Crystal record: LaYSe3 (P3m1)

LaYSe3 was derived from LaYS3 (P3m1; itself made from La2O3 by substitution) by replacing S by Se.

How was it computed?
Structure relaxed by PBEsol in the program VASP. Also run on that structure: G0W0@PBE (VASP). Relaxed separately: the machine-learned potential MACE-MPA-0.

Computing times, on virtual CPUs of a shared server
Method | k-points | One run
PBEsol (VASP) | 7×7×4 | not given
SCAN (VASP) | 7×7×4 | not given
HSE06@PBE (GPAW) | 4×4×2 | 2.2 min on 2 CPUs
G0W0@PBE (VASP) | 3×3×2 | not given
MACE-MPA-0 | n/a | under 1 s on 1 CPU
One run is the wall time to compute the 5-atom cell from scratch, at fixed geometry with those k-points, plus any analysis of its bands, orbitals and charges, which differs between methods.

The G0W0@PBE gap is rough, as its k-mesh is coarse.

Where are the atoms?
data_LaYSe3
_symmetry_space_group_name_H-M 'P3m1'
_symmetry_Int_Tables_number 156
_cell_length_a 4.675
_cell_length_b 4.675
_cell_length_c 7.207
_cell_angle_alpha 90
_cell_angle_beta 90
_cell_angle_gamma 120
loop_
_atom_site_label
_atom_site_fract_x
_atom_site_fract_y
_atom_site_fract_z
Se1 0.3333 0.6667 0.3645
Se2 0 0 0.6622
Se3 0.6667 0.3333 0.9933
Y1 0.3333 0.6667 0.7561
La1 0 0 0.2239

La has 7 Se at 2.88 to 3.17 Å; Y has 7 Se at 2.78 to 3.20 Å.

What is known of its stability?
At 0 K, PBEsol finds no imaginary vibration at the zone centre.

What does the calculation predict?
Band gap (eV): PBEsol gives 1.51, G0W0@PBE gives 2.47
Formation energy (eV/atom): PBEsol gives −1.854, MACE-MPA-0 gives −1.862
Volume per atom (Å³): PBEsol gives 27.29, MACE-MPA-0 gives 28.91
Bulk modulus (GPa): PBEsol gives 56, MACE-MPA-0 gives 53
Harmonic-mean electron mass (m_e): PBEsol gives 0.522
Harmonic-mean hole mass (m_e): PBEsol gives 0.30

In PBEsol the gap is indirect; the valence edge is mainly Se p.